Relaxed structures: ScInAlN3

A uniaxial stress strained ScInAlN3 along [1-100]. Positive strain is tensile. The atoms and the rest of the lattice relaxed, so that the only stress is the imposed one.

ScInAlN3 (P3m1), relaxed in TPSS (VASP):
{"group": "P3m1", "cell": {"a": 3.142, "c": 7.678}, "sites": [["Al", "1a", 0, 0, 0.9959], ["In", "1b", "1/3", "2/3", 0.3284], ["N", "1a", 0, 0, 0.5113], ["N", "1b", "1/3", "2/3", 0.8484], ["N", "1c", "2/3", "1/3", 0.1381], ["Sc", "1c", "2/3", "1/3", 0.6779]]}

ScInAlN3 (P3m1), -0.75% uniaxial strain along [1-100], relaxed in r2SCAN (VASP):
{"group": "Cm", "cell": {"a": 5.379, "b": 3.137, "c": 7.653, "beta": 90.19}, "sites": [["Al", "2a", 0.0006, 0, 0.0035], ["In", "2a", 0.3341, 0, 0.6719], ["N", "2a", 0.1683, 0.5, 0.8605], ["N", "2a", 0.3316, 0, 0.1512], ["N", "2a", 0.4999, 0.5, 0.4906], ["Sc", "2a", 0.1654, 0.5, 0.3223]]}

ScInAlN3 (P3m1), -0.75% uniaxial strain along [1-100], relaxed in PBEsol (VASP):
{"group": "Cm", "cell": {"a": 5.367, "b": 3.13, "c": 7.62, "beta": 90.16}, "sites": [["Al", "2a", 0.0006, 0, 0.0041], ["In", "2a", 0.334, 0, 0.6711], ["N", "2a", 0.1682, 0.5, 0.8606], ["N", "2a", 0.3318, 0, 0.1525], ["N", "2a", 0.4999, 0.5, 0.4892], ["Sc", "2a", 0.1655, 0.5, 0.3225]]}

ScInAlN3 (P3m1), -0.75% uniaxial strain along [1-100], relaxed in TPSS (VASP):
{"group": "Cm", "cell": {"a": 5.401, "b": 3.15, "c": 7.686, "beta": 90.16}, "sites": [["Al", "2a", 0.0007, 0, 0.0041], ["In", "2a", 0.3341, 0, 0.6716], ["N", "2a", 0.1684, 0.5, 0.8619], ["N", "2a", 0.3316, 0, 0.1515], ["N", "2a", 0.4998, 0.5, 0.4887], ["Sc", "2a", 0.1654, 0.5, 0.3221]]}

ScInAlN3 (P3m1), -0.75% uniaxial strain along [1-100], relaxed in LDA (SIESTA):
{"group": "Cm", "cell": {"a": 5.335, "b": 3.111, "c": 7.57, "beta": 90.13}, "sites": [["Al", "2a", 0.0006, 0, 0.0044], ["In", "2a", 0.334, 0, 0.6709], ["N", "2a", 0.168, 0.5, 0.8614], ["N", "2a", 0.3319, 0, 0.1534], ["N", "2a", 0.4999, 0.5, 0.4878], ["Sc", "2a", 0.1656, 0.5, 0.3221]]}

ScInAlN3 (P3m1), -1.5% uniaxial strain along [1-100], relaxed in r2SCAN (VASP):
{"group": "Cm", "cell": {"a": 5.338, "b": 3.146, "c": 7.662, "beta": 90.35}, "sites": [["Al", "2a", 0.0011, 0, 0.0035], ["In", "2a", 0.3349, 0, 0.672], ["N", "2a", 0.1698, 0.5, 0.8605], ["N", "2a", 0.33, 0, 0.1511], ["N", "2a", 0.4998, 0.5, 0.4906], ["Sc", "2a", 0.1643, 0.5, 0.3223]]}

ScInAlN3 (P3m1), -1.5% uniaxial strain along [1-100], relaxed in PBEsol (VASP):
{"group": "Cm", "cell": {"a": 5.326, "b": 3.137, "c": 7.63, "beta": 90.29}, "sites": [["Al", "2a", 0.0011, 0, 0.0041], ["In", "2a", 0.3347, 0, 0.6712], ["N", "2a", 0.1695, 0.5, 0.8607], ["N", "2a", 0.3304, 0, 0.1524], ["N", "2a", 0.4998, 0.5, 0.4892], ["Sc", "2a", 0.1644, 0.5, 0.3224]]}

ScInAlN3 (P3m1), -1.5% uniaxial strain along [1-100], relaxed in TPSS (VASP):
{"group": "Cm", "cell": {"a": 5.36, "b": 3.158, "c": 7.696, "beta": 90.3}, "sites": [["Al", "2a", 0.0013, 0, 0.0041], ["In", "2a", 0.3348, 0, 0.6717], ["N", "2a", 0.17, 0.5, 0.862], ["N", "2a", 0.3301, 0, 0.1514], ["N", "2a", 0.4996, 0.5, 0.4887], ["Sc", "2a", 0.1641, 0.5, 0.3221]]}

ScInAlN3 (P3m1), -2.25% uniaxial strain along [1-100], relaxed in r2SCAN (VASP):
{"group": "Cm", "cell": {"a": 5.298, "b": 3.154, "c": 7.671, "beta": 90.49}, "sites": [["Al", "2a", 0.0015, 0, 0.0035], ["In", "2a", 0.3356, 0, 0.672], ["N", "2a", 0.1712, 0.5, 0.8606], ["N", "2a", 0.3286, 0, 0.151], ["N", "2a", 0.4998, 0.5, 0.4906], ["Sc", "2a", 0.1633, 0.5, 0.3223]]}

ScInAlN3 (P3m1), -2.25% uniaxial strain along [1-100], relaxed in PBEsol (VASP):
{"group": "Cm", "cell": {"a": 5.286, "b": 3.145, "c": 7.64, "beta": 90.4}, "sites": [["Al", "2a", 0.0015, 0, 0.0041], ["In", "2a", 0.3354, 0, 0.6713], ["N", "2a", 0.1708, 0.5, 0.8607], ["N", "2a", 0.3292, 0, 0.1523], ["N", "2a", 0.4997, 0.5, 0.4892], ["Sc", "2a", 0.1634, 0.5, 0.3224]]}

ScInAlN3 (P3m1), -2.25% uniaxial strain along [1-100], relaxed in TPSS (VASP):
{"group": "Cm", "cell": {"a": 5.319, "b": 3.166, "c": 7.706, "beta": 90.41}, "sites": [["Al", "2a", 0.0019, 0, 0.0041], ["In", "2a", 0.3355, 0, 0.6718], ["N", "2a", 0.1715, 0.5, 0.862], ["N", "2a", 0.3287, 0, 0.1514], ["N", "2a", 0.4995, 0.5, 0.4887], ["Sc", "2a", 0.163, 0.5, 0.3221]]}

ScInAlN3 (P3m1), -2.25% uniaxial strain along [1-100], relaxed in LDA (SIESTA):
{"group": "Cm", "cell": {"a": 5.255, "b": 3.126, "c": 7.59, "beta": 90.32}, "sites": [["Al", "2a", 0.0014, 0, 0.0045], ["In", "2a", 0.3353, 0, 0.6711], ["N", "2a", 0.1707, 0.5, 0.8615], ["N", "2a", 0.3294, 0, 0.1531], ["N", "2a", 0.4997, 0.5, 0.4878], ["Sc", "2a", 0.1634, 0.5, 0.3221]]}

ScInAlN3 (P3m1), -2.25% uniaxial strain along [1-100], other dimensions held, relaxed in r2SCAN (VASP):
{"group": "Cm", "cell": {"a": 5.298, "b": 3.129, "c": 7.645, "beta": 90.0}, "sites": [["Al", "2a", 0.0011, 0, 0.9964], ["In", "2a", 0.3348, 0, 0.3278], ["N", "2a", 0.1703, 0.5, 0.1393], ["N", "2a", 0.3302, 0, 0.8493], ["N", "2a", 0.4994, 0.5, 0.5094], ["Sc", "2a", 0.1641, 0.5, 0.6778]]}

ScInAlN3 (P3m1), -2.25% uniaxial strain along [1-100], other dimensions held, relaxed in PBEsol (VASP):
{"group": "Cm", "cell": {"a": 5.286, "b": 3.122, "c": 7.611, "beta": 90.0}, "sites": [["Al", "2a", 0.0012, 0, 0.9958], ["In", "2a", 0.3347, 0, 0.3286], ["N", "2a", 0.1701, 0.5, 0.1392], ["N", "2a", 0.3305, 0, 0.848], ["N", "2a", 0.4994, 0.5, 0.5108], ["Sc", "2a", 0.1641, 0.5, 0.6776]]}

ScInAlN3 (P3m1), -2.25% uniaxial strain along [1-100], other dimensions held, relaxed in TPSS (VASP):
{"group": "Cm", "cell": {"a": 5.319, "b": 3.142, "c": 7.678, "beta": 90.0}, "sites": [["Al", "2a", 0.0014, 0, 0.9959], ["In", "2a", 0.3348, 0, 0.3281], ["N", "2a", 0.1705, 0.5, 0.1379], ["N", "2a", 0.3302, 0, 0.8489], ["N", "2a", 0.4992, 0.5, 0.5113], ["Sc", "2a", 0.1639, 0.5, 0.678]]}

ScInAlN3 (P3m1), -2.25% uniaxial strain along [1-100], other dimensions held, relaxed in LDA (SIESTA):
{"group": "Cm", "cell": {"a": 5.255, "b": 3.104, "c": 7.561, "beta": 90.0}, "sites": [["Al", "2a", 0.0012, 0, 0.9955], ["In", "2a", 0.3347, 0, 0.3288], ["N", "2a", 0.1699, 0.5, 0.1384], ["N", "2a", 0.3306, 0, 0.8471], ["N", "2a", 0.4994, 0.5, 0.5122], ["Sc", "2a", 0.1642, 0.5, 0.678]]}
